Trigonal Ba4CaS5 from first principles

This crystal was modelled from Ba4CaTe5 (R-3m) by replacing Te by S.

Method
HSE06: hybrid DFT (our DFT code), gave the structure
r2SCAN: meta-GGA DFT (our DFT code), relaxed for itself
r2SCAN+SOC: meta-GGA DFT (our DFT code), at the HSE06 geometry
MACE-MPA-0: machine-learned potential, relaxed for itself

Computing times, on virtual CPUs of a shared AMD EPYC server
Method | k-points | One run
HSE06 (our DFT code) | 4×4×4 | 60 s on 2 CPUs
r2SCAN (our DFT code) | 6×6×6 | 79 s on 1 CPU
r2SCAN+SOC (our DFT code) | 6×6×6 | 3.5 min on 4 CPUs
TASK (VASP) | 6×6×6 | not given
r2SCANh (VASP) | 4×4×4 | not given
MACE-MPA-0 | n/a | under 1 s on 1 CPU
One run is the wall time to compute the 10-atom cell from scratch, at fixed geometry with those k-points, plus any analysis of its bands, orbitals and charges, which differs between methods. Semilocal runs correct the energies, forces and stresses of HSE06 (our DFT code) for a coarse k-mesh, and a single run's time leaves them out.

The formation energy's elemental references include the S8 molecule. The HSE06 k-mesh is coarse, which can put its gap about 0.05 eV off.

Structure
The crystal is trigonal, R-3m (No. 166, hexagonal axes), with a = 4.428 Å, c = 54.437 Å. Its sites are Ca 3a (0, 0, 0); S 3b (0, 0, 1/2), 6c (0, 0, 0.0974), 6c (0, 0, 0.3052); Ba 6c (0, 0, 0.2013), 6c (0, 0, 0.3960). Ba has 6 S at 3.17 to 3.18 Å; Ca has 6 S at 2.98 Å.

Stability
At 0 K, HSE06 finds no imaginary vibration at the zone centre.

Properties
Property | Method and value
Band gap (eV) | HSE06 gives 3.05, r2SCAN gives 2.49, r2SCAN+SOC gives 2.46
Formation energy (eV/atom) | HSE06 gives −2.289, r2SCAN gives −2.421, MACE-MPA-0 gives −2.066
Volume per atom (Å³) | HSE06 gives 30.81, r2SCAN gives 31.01, MACE-MPA-0 gives 31.60
Bulk modulus (GPa) | MACE-MPA-0 gives 45
Harmonic-mean electron mass (m_e) | r2SCAN gives 0.451
Harmonic-mean hole mass (m_e) | r2SCAN gives 0.76
Shear modulus (GPa) | MACE-MPA-0 gives 26
Debye temperature from elasticity (K) | MACE-MPA-0 gives 269

In HSE06 the gap is indirect.